Relaxed structures: GaAl5N4P2

In GaAl5N4P2, every Ga atom was replaced by B or In. Each began in the structure of GaAl5N4P2, and the atoms and the lattice relaxed within its symmetry.

BAl5N4P2 (P3m1), relaxed in PBEsol (Quantum ESPRESSO):
{"group": "P3m1", "cell": {"a": 3.215, "c": 16.23}, "sites": [["Al", "1a", 0, 0, 0.1377], ["Al", "1a", 0, 0, 0.5097], ["Al", "1c", "2/3", "1/3", 0.3584], ["Al", "1c", "2/3", "1/3", 0.6613], ["Al", "1c", "2/3", "1/3", 0.9862], ["B", "1a", 0, 0, 0.8549], ["N", "1a", 0, 0, 0.6268], ["N", "1a", 0, 0, 0.9532], ["N", "1c", "2/3", "1/3", 0.104], ["N", "1c", "2/3", "1/3", 0.4755], ["P", "1a", 0, 0, 0.2836], ["P", "1c", "2/3", "1/3", 0.8088]]}

InAl5N4P2 (P3m1), unstable to distortion according to a learned potential, relaxed in PBEsol (Quantum ESPRESSO):
{"group": "P3m1", "cell": {"a": 3.164, "c": 19.145}, "sites": [["Al", "1a", 0, 0, 0.1562], ["Al", "1a", 0, 0, 0.488], ["Al", "1c", "2/3", "1/3", 0.0337], ["Al", "1c", "2/3", "1/3", 0.357], ["Al", "1c", "2/3", "1/3", 0.6196], ["In", "1a", 0, 0, 0.8833], ["N", "1a", 0, 0, 0.0135], ["N", "1a", 0, 0, 0.5852], ["N", "1c", "2/3", "1/3", 0.1378], ["N", "1c", "2/3", "1/3", 0.4545], ["P", "1a", 0, 0, 0.2876], ["P", "1c", "2/3", "1/3", 0.7436]]}

InAl5N4P2 (P3m1), held on the lattice of GaAl5N4P2, relaxed in r2SCAN (VASP):
{"group": "P3m1", "cell": {"a": 3.339, "c": 16.516}, "sites": [["Al", "1a", 0, 0, 0.1527], ["Al", "1a", 0, 0, 0.4944], ["Al", "1c", "2/3", "1/3", 0.014], ["Al", "1c", "2/3", "1/3", 0.3555], ["Al", "1c", "2/3", "1/3", 0.6321], ["In", "1a", 0, 0, 0.8562], ["N", "1a", 0, 0, 0.6069], ["N", "1a", 0, 0, 0.9874], ["N", "1c", "2/3", "1/3", 0.1265], ["N", "1c", "2/3", "1/3", 0.4689], ["P", "1a", 0, 0, 0.2931], ["P", "1c", "2/3", "1/3", 0.7722]]}

InAl5N4P2 (P3m1), held on the lattice of GaAl5N4P2, relaxed in PBEsol (Quantum ESPRESSO):
{"group": "P3m1", "cell": {"a": 3.333, "c": 16.597}, "sites": [["Al", "1a", 0, 0, 0.1522], ["Al", "1a", 0, 0, 0.4937], ["Al", "1c", "2/3", "1/3", 0.0144], ["Al", "1c", "2/3", "1/3", 0.3557], ["Al", "1c", "2/3", "1/3", 0.6307], ["In", "1a", 0, 0, 0.8582], ["N", "1a", 0, 0, 0.6065], ["N", "1a", 0, 0, 0.9886], ["N", "1c", "2/3", "1/3", 0.127], ["N", "1c", "2/3", "1/3", 0.4692], ["P", "1a", 0, 0, 0.2924], ["P", "1c", "2/3", "1/3", 0.7713]]}
